Relaxed structures: TiIrCo6

In TiIrCo6, one Ir atom in 4 was replaced by Ni, Ag or Pt. All runs used one cell of 32 atoms, in which the atoms and the lattice relaxed.

TiIrCo6 (P4/mmm), spin-polarized, relaxed in PBEsol:
{"group": "P4/mmm", "cell": {"a": 3.524, "c": 7.115}, "sites": [["Co", "1c", 0.5, 0.5, 0], ["Co", "1d", 0.5, 0.5, 0.5], ["Co", "4i", 0, 0.5, 0.2538], ["Ir", "1b", 0, 0, 0.5], ["Ti", "1a", 0, 0, 0]]}

Ni substituting for Ir in TiIrCo6 (P4/mmm), 1 in 4, spin-polarized, relaxed in PBEsol:
{"group": "I4/mmm", "cell": {"a": 7.035, "c": 14.316}, "sites": [["Co", "8f", 0.25, 0.25, 0.25], ["Co", "8h", 0.2477, 0.2477, 0], ["Co", "16n", 0, 0.2466, 0.1214], ["Co", "16n", 0, 0.2502, 0.3769], ["Ir", "2b", 0, 0, 0.5], ["Ir", "4c", 0, 0.5, 0], ["Ni", "2a", 0, 0, 0], ["Ti", "4d", 0, 0.5, 0.25], ["Ti", "4e", 0, 0, 0.2506]]}

Ni substituting for Ir in TiIrCo6 (P4/mmm), 1 in 4, spin-polarized, relaxed in r2SCAN (doubtful):
{"group": "I4/mmm", "cell": {"a": 7.121, "c": 14.787}, "sites": [["Co", "8f", 0.25, 0.25, 0.25], ["Co", "8h", 0.2458, 0.2458, 0], ["Co", "16n", 0, 0.2443, 0.1208], ["Co", "16n", 0, 0.2509, 0.3776], ["Ir", "2b", 0, 0, 0.5], ["Ir", "4c", 0, 0.5, 0], ["Ni", "2a", 0, 0, 0], ["Ti", "4d", 0, 0.5, 0.25], ["Ti", "4e", 0, 0, 0.2505]]}

Ag substituting for Ir in TiIrCo6 (P4/mmm), 1 in 4, spin-polarized, relaxed in PBEsol:
{"group": "I4/mmm", "cell": {"a": 7.076, "c": 14.368}, "sites": [["Ag", "2a", 0, 0, 0], ["Co", "8f", 0.25, 0.25, 0.25], ["Co", "8h", 0.2465, 0.2465, 0.5], ["Co", "16n", 0, 0.2497, 0.3769], ["Co", "16n", 0, 0.2557, 0.1253], ["Ir", "2b", 0, 0, 0.5], ["Ir", "4c", 0, 0.5, 0], ["Ti", "4d", 0, 0.5, 0.25], ["Ti", "4e", 0, 0, 0.2494]]}

Ag substituting for Ir in TiIrCo6 (P4/mmm), 1 in 4, spin-polarized, relaxed in r2SCAN (doubtful):
{"group": "I4/mmm", "cell": {"a": 7.219, "c": 14.684}, "sites": [["Ag", "2a", 0, 0, 0], ["Co", "8f", 0.25, 0.25, 0.25], ["Co", "8h", 0.2475, 0.2475, 0.5], ["Co", "16n", 0, 0.2485, 0.3762], ["Co", "16n", 0, 0.2545, 0.1256], ["Ir", "2b", 0, 0, 0.5], ["Ir", "4c", 0, 0.5, 0], ["Ti", "4d", 0, 0.5, 0.25], ["Ti", "4e", 0, 0, 0.2498]]}

Pt substituting for Ir in TiIrCo6 (P4/mmm), 1 in 4, spin-polarized, relaxed in PBEsol:
{"group": "I4/mmm", "cell": {"a": 7.072, "c": 14.371}, "sites": [["Co", "8f", 0.25, 0.25, 0.25], ["Co", "8h", 0.2486, 0.2486, 0.5], ["Co", "16n", 0, 0.2499, 0.3768], ["Co", "16n", 0, 0.2522, 0.1242], ["Ir", "2b", 0, 0, 0.5], ["Ir", "4c", 0, 0.5, 0], ["Pt", "2a", 0, 0, 0], ["Ti", "4d", 0, 0.5, 0.25], ["Ti", "4e", 0, 0, 0.2504]]}

Pt substituting for Ir in TiIrCo6 (P4/mmm), 1 in 4, spin-polarized, relaxed in r2SCAN (doubtful):
{"group": "I4/mmm", "cell": {"a": 7.163, "c": 14.847}, "sites": [["Co", "8f", 0.25, 0.25, 0.25], ["Co", "8h", 0.2492, 0.2492, 0.5], ["Co", "16n", 0, 0.2501, 0.3776], ["Co", "16n", 0, 0.2503, 0.1232], ["Ir", "2b", 0, 0, 0.5], ["Ir", "4c", 0, 0.5, 0], ["Pt", "2a", 0, 0, 0], ["Ti", "4d", 0, 0.5, 0.25], ["Ti", "4e", 0, 0, 0.2509]]}
